Crystal record: NbV2O6 (P42/mnm)

NbV2O6 was derived from NbMo2O6 (P42/mnm) by replacing Mo by V.

We optimised the atoms and lattice with plane-wave r2SCAN in VASP, keeping the symmetry. For comparison we relaxed it with PBEsol (VASP).

Computing times, on virtual CPUs of a shared AMD EPYC server
Method | k-points | One run
r2SCAN (VASP) | 6×6×4 | not given
r2SCAN (GPAW) | 6×6×4 | 14 min on 8 CPUs
PBEsol (VASP) | 6×6×4 | not given
HSE06 (VASP) | 4×4×2 | not given
One run is the wall time to compute the 18-atom cell from scratch, at fixed geometry with those k-points, plus any analysis of its bands, orbitals and charges, which differs between methods.

A machine-learned potential finds that this structure, once disturbed, distorts and gains at least 15 meV per atom. The density of states is a broadened average over interpolated bands, and can be 20% or more from the value at the Fermi level itself. Bulk NbV2O6 was computed with parallel spins. At its relaxed geometry under PBEsol, the lower of two antiparallel starts ends about 115 meV per magnetic atom higher, and no other order was tried.

Formation energy (eV/atom): r2SCAN gives −2.799, PBEsol gives −2.568
Spin moment per atom (μB): r2SCAN gives 0.33, PBEsol gives 0.33
Volume per atom (Å³): r2SCAN gives 10.55, PBEsol gives 10.38
Density of states within 0.4 eV of E_F (states/eV per atom): r2SCAN gives 0.37, PBEsol gives 0.51

It has no band gap in r2SCAN, and the states at the Fermi level are mainly V d. The machine-learned potential MACE-MPA-0 has no result, as it relaxes the parent to another structure. PBEsol+DMFT in the program w2dynamics has no result, as its self-consistent loop didn't settle.

data_NbV2O6
_symmetry_space_group_name_H-M 'P42/mnm'
_symmetry_Int_Tables_number 136
_cell_length_a 4.6
_cell_length_b 4.6
_cell_length_c 8.97
_cell_angle_alpha 90
_cell_angle_beta 90
_cell_angle_gamma 90
loop_
_atom_site_label
_atom_site_fract_x
_atom_site_fract_y
_atom_site_fract_z
O1 0.306 0.306 0
O2 0.2974 0.2974 0.3331
Nb1 0 0 0
V1 0 0 0.3328